Orthorhombic Ti2MoAlN2 from first principles

The starting structure is that of Ti2N (I4_1/amd), with 1/4 of the Ti replaced by Al and 1/4 of the Ti replaced by Mo in one ordered arrangement.

Method
Structure relaxed by r2SCAN in our DFT code. Relaxed separately: the hybrid HSE06 (our DFT code), PBEsol (our DFT code) and the machine-learned potential PET-MAD-S 1.6.

Computing times, on virtual CPUs of a shared AMD EPYC server
Method | k-points | One run
r2SCAN (our DFT code) | 12×12×12 | 2.2 min on 1 CPU
PBEsol (our DFT code) | 12×12×12 | 90 s on 1 CPU
MS0 (VASP) | 12×12×12 | not given
r2SCAN+SOC (our DFT code) | 12×12×12 | 1.9 min on 2 CPUs
HISS (our DFT code) | 10×10×10 | 54 s on 8 CPUs
HSE06 (our DFT code) | 10×10×10 | 46 s on 8 CPUs
PET-MAD-S 1.6 | n/a | 1 s on 1 CPU
One run is the wall time to compute the 6-atom cell from scratch, at fixed geometry with those k-points, plus any analysis of its bands, orbitals and charges, which differs between methods.

HSE06 tends to make a metal's bands too wide and its moments too large, so a GGA is often nearer to measurement. The density of states is a broadened average over interpolated bands, and can be 20% or more from the value at the Fermi level itself.

Structure
{"space_group": "Imm2 (No. 44)", "abc_angstrom": [4.097, 4.211, 8.354], "angles": [90, 90, 90], "sites": [["N", "2b", 0, 0.5, 0.2409], ["N", "2a", 0, 0, 0.0164], ["Al", "2a", 0, 0, 0.2478], ["Ti", "2b", 0, 0.5, 0.4862], ["Ti", "2b", 0.5, 0, 0.4966], ["Mo", "2a", 0, 0, 0.762]]}

Properties
Property | r2SCAN | HSE06 | PBEsol | PET-MAD-S 1.6
Formation energy (eV/atom) | −0.906 | −0.845 | −0.933 | −0.961
Volume per atom (Å³) | 12.01 | 11.89 | 11.83 | 11.95
Bulk modulus (GPa) | n/a | 208 | 200 | 203
Density of states at E_F (states/eV per atom) | 0.63 | 0.39 | 0.64 | n/a
Shear modulus (GPa) | n/a | 86 | 80 | 99
Debye temperature from elasticity (K) | n/a | 566 | 546 | 604

It has no band gap in r2SCAN, and the states at the Fermi level are mainly Ti d and Mo d. It has none in HISS or HSE06 either. Local-orbital LDA in the program SIESTA disagrees on the formation energy, giving −1.270 eV/atom.

Stability
At 0 K, r2SCAN finds no imaginary vibration at the zone centre.